Relaxed structures: YCo2SiP

In YCo2SiP, every P atom was replaced by As or Sb. Each began in the structure of YCo2SiP, and the atoms and the lattice relaxed within its symmetry.

YCo2SiP (I4mm), spin-polarized, relaxed in rev-vdW-DF2 (VASP):
{"group": "I4mm", "cell": {"a": 3.832, "c": 9.528}, "sites": [["Co", "4b", 0, 0.5, 0.2538], ["P", "2a", 0, 0, 0.3753], ["Si", "2a", 0, 0, 0.6278], ["Y", "2a", 0, 0, 0.9991]]}

YCo2SiP (I4mm), spin-polarized, relaxed in mBEEF (VASP):
{"group": "I4mm", "cell": {"a": 3.868, "c": 9.305}, "sites": [["Co", "4b", 0, 0.5, 0.2539], ["P", "2a", 0, 0, 0.3715], ["Si", "2a", 0, 0, 0.6305], ["Y", "2a", 0, 0, 0.9999]]}

YCo2SiP (I4mm), spin-polarized, relaxed in r2SCAN+rVV10 (our DFT code):
{"group": "I4mm", "cell": {"a": 3.868, "c": 9.362}, "sites": [["Co", "4b", 0, 0.5, 0.2541], ["P", "2a", 0, 0, 0.3709], ["Si", "2a", 0, 0, 0.6307], ["Y", "2a", 0, 0, 0.9999]]}

YCo2SiP (I4mm), spin-polarized, relaxed in HISS (our DFT code):
{"group": "I4mm", "cell": {"a": 3.919, "c": 9.086}, "sites": [["Co", "4b", 0, 0.5, 0.2544], ["P", "2a", 0, 0, 0.3666], ["Si", "2a", 0, 0, 0.6333], ["Y", "2a", 0, 0, 0.001]]}

YCo2SiP (I4mm), spin-polarized, relaxed in HSE06 (our DFT code):
{"group": "I4mm", "cell": {"a": 3.916, "c": 9.194}, "sites": [["Co", "4b", 0, 0.5, 0.2544], ["P", "2a", 0, 0, 0.3678], ["Si", "2a", 0, 0, 0.6325], ["Y", "2a", 0, 0, 0.0006]]}

YCo2SiAs (I4mm), spin-polarized, relaxed in PBEsol (our DFT code):
{"group": "I4mm", "cell": {"a": 3.882, "c": 9.714}, "sites": [["As", "2a", 0, 0, 0.3775], ["Co", "4b", 0, 0.5, 0.2478], ["Si", "2a", 0, 0, 0.6339], ["Y", "2a", 0, 0, 0.0026]]}

YCo2SiAs (I4mm), spin-polarized, relaxed in rev-vdW-DF2 (VASP):
{"group": "I4mm", "cell": {"a": 3.92, "c": 9.756}, "sites": [["As", "2a", 0, 0, 0.3775], ["Co", "4b", 0, 0.5, 0.2473], ["Si", "2a", 0, 0, 0.6346], ["Y", "2a", 0, 0, 0.003]]}

YCo2SiAs (I4mm), spin-polarized, relaxed in mBEEF (VASP):
{"group": "I4mm", "cell": {"a": 3.951, "c": 9.503}, "sites": [["As", "2a", 0, 0, 0.3727], ["Co", "4b", 0, 0.5, 0.2485], ["Si", "2a", 0, 0, 0.6369], ["Y", "2a", 0, 0, 0.0031]]}

YCo2SiAs (I4mm), spin-polarized, relaxed in r2SCAN+rVV10 (our DFT code):
{"group": "I4mm", "cell": {"a": 3.947, "c": 9.588}, "sites": [["As", "2a", 0, 0, 0.3746], ["Co", "4b", 0, 0.5, 0.2478], ["Si", "2a", 0, 0, 0.6365], ["Y", "2a", 0, 0, 0.0031]]}

YCo2SiAs (I4mm), spin-polarized, relaxed in HISS (our DFT code):
{"group": "I4mm", "cell": {"a": 4.007, "c": 9.282}, "sites": [["As", "2a", 0, 0, 0.3703], ["Co", "4b", 0, 0.5, 0.2482], ["Si", "2a", 0, 0, 0.6396], ["Y", "2a", 0, 0, 0.0033]]}

YCo2SiAs (I4mm), spin-polarized, relaxed in HSE06 (our DFT code):
{"group": "I4mm", "cell": {"a": 4.002, "c": 9.403}, "sites": [["As", "2a", 0, 0, 0.3715], ["Co", "4b", 0, 0.5, 0.2481], ["Si", "2a", 0, 0, 0.6388], ["Y", "2a", 0, 0, 0.0031]]}

YCo2SiSb (I4mm), spin-polarized, relaxed in PBEsol (our DFT code):
{"group": "I4mm", "cell": {"a": 3.996, "c": 10.24}, "sites": [["Co", "4b", 0, 0.5, 0.2374], ["Sb", "2a", 0, 0, 0.3786], ["Si", "2a", 0, 0, 0.6401], ["Y", "2a", 0, 0, 0.0162]]}

YCo2SiSb (I4mm), spin-polarized, relaxed in rev-vdW-DF2 (VASP):
{"group": "I4mm", "cell": {"a": 4.028, "c": 10.307}, "sites": [["Co", "4b", 0, 0.5, 0.2369], ["Sb", "2a", 0, 0, 0.3785], ["Si", "2a", 0, 0, 0.6404], ["Y", "2a", 0, 0, 0.0169]]}

YCo2SiSb (I4mm), spin-polarized, relaxed in mBEEF (VASP):
{"group": "I4mm", "cell": {"a": 4.074, "c": 9.992}, "sites": [["Co", "4b", 0, 0.5, 0.2383], ["Sb", "2a", 0, 0, 0.3746], ["Si", "2a", 0, 0, 0.6443], ["Y", "2a", 0, 0, 0.0143]]}

YCo2SiSb (I4mm), spin-polarized, relaxed in r2SCAN+rVV10 (our DFT code):
{"group": "I4mm", "cell": {"a": 4.065, "c": 10.094}, "sites": [["Co", "4b", 0, 0.5, 0.2376], ["Sb", "2a", 0, 0, 0.3763], ["Si", "2a", 0, 0, 0.6425], ["Y", "2a", 0, 0, 0.0157]]}

YCo2SiSb (I4mm), spin-polarized, relaxed in HISS (our DFT code) (doubtful):
{"group": "I4mm", "cell": {"a": 4.186, "c": 10.37}, "sites": [["Co", "4b", 0, 0.5, 0.2356], ["Sb", "2a", 0, 0, 0.3824], ["Si", "2a", 0, 0, 0.6357], ["Y", "2a", 0, 0, 0.0204]]}

YCo2SiSb (I4mm), spin-polarized, relaxed in HSE06 (our DFT code) (doubtful):
{"group": "I4mm", "cell": {"a": 4.145, "c": 10.279}, "sites": [["Co", "4b", 0, 0.5, 0.2361], ["Sb", "2a", 0, 0, 0.3795], ["Si", "2a", 0, 0, 0.6394], ["Y", "2a", 0, 0, 0.0186]]}

YCo2SiAs (I4mm), held on the lattice of YCo2SiP, spin-polarized, relaxed in r2SCAN (our DFT code):
{"group": "I4mm", "cell": {"a": 3.879, "c": 9.384}, "sites": [["As", "2a", 0, 0, 0.3763], ["Co", "4b", 0, 0.5, 0.2479], ["Si", "2a", 0, 0, 0.6348], ["Y", "2a", 0, 0, 0.0027]]}

YCo2SiAs (I4mm), held on the lattice of YCo2SiP, spin-polarized, relaxed in PBEsol (our DFT code):
{"group": "I4mm", "cell": {"a": 3.796, "c": 9.503}, "sites": [["As", "2a", 0, 0, 0.3805], ["Co", "4b", 0, 0.5, 0.2478], ["Si", "2a", 0, 0, 0.6312], ["Y", "2a", 0, 0, 0.0024]]}

YCo2SiAs (I4mm), held on the lattice of YCo2SiP, spin-polarized, relaxed in rev-vdW-DF2 (VASP):
{"group": "I4mm", "cell": {"a": 3.831, "c": 9.528}, "sites": [["As", "2a", 0, 0, 0.3805], ["Co", "4b", 0, 0.5, 0.2473], ["Si", "2a", 0, 0, 0.6319], ["Y", "2a", 0, 0, 0.0026]]}

YCo2SiAs (I4mm), held on the lattice of YCo2SiP, spin-polarized, relaxed in mBEEF (VASP):
{"group": "I4mm", "cell": {"a": 3.868, "c": 9.305}, "sites": [["As", "2a", 0, 0, 0.375], ["Co", "4b", 0, 0.5, 0.2486], ["Si", "2a", 0, 0, 0.6348], ["Y", "2a", 0, 0, 0.0027]]}

YCo2SiAs (I4mm), held on the lattice of YCo2SiP, spin-polarized, relaxed in r2SCAN+rVV10 (our DFT code):
{"group": "I4mm", "cell": {"a": 3.869, "c": 9.36}, "sites": [["As", "2a", 0, 0, 0.3765], ["Co", "4b", 0, 0.5, 0.248], ["Si", "2a", 0, 0, 0.6345], ["Y", "2a", 0, 0, 0.0026]]}

YCo2SiAs (I4mm), held on the lattice of YCo2SiP, spin-polarized, relaxed in HISS (our DFT code):
{"group": "I4mm", "cell": {"a": 3.919, "c": 9.084}, "sites": [["As", "2a", 0, 0, 0.3725], ["Co", "4b", 0, 0.5, 0.2484], ["Si", "2a", 0, 0, 0.6376], ["Y", "2a", 0, 0, 0.0027]]}

YCo2SiAs (I4mm), held on the lattice of YCo2SiP, spin-polarized, relaxed in HSE06 (our DFT code):
{"group": "I4mm", "cell": {"a": 3.916, "c": 9.194}, "sites": [["As", "2a", 0, 0, 0.3736], ["Co", "4b", 0, 0.5, 0.2483], ["Si", "2a", 0, 0, 0.6368], ["Y", "2a", 0, 0, 0.0027]]}
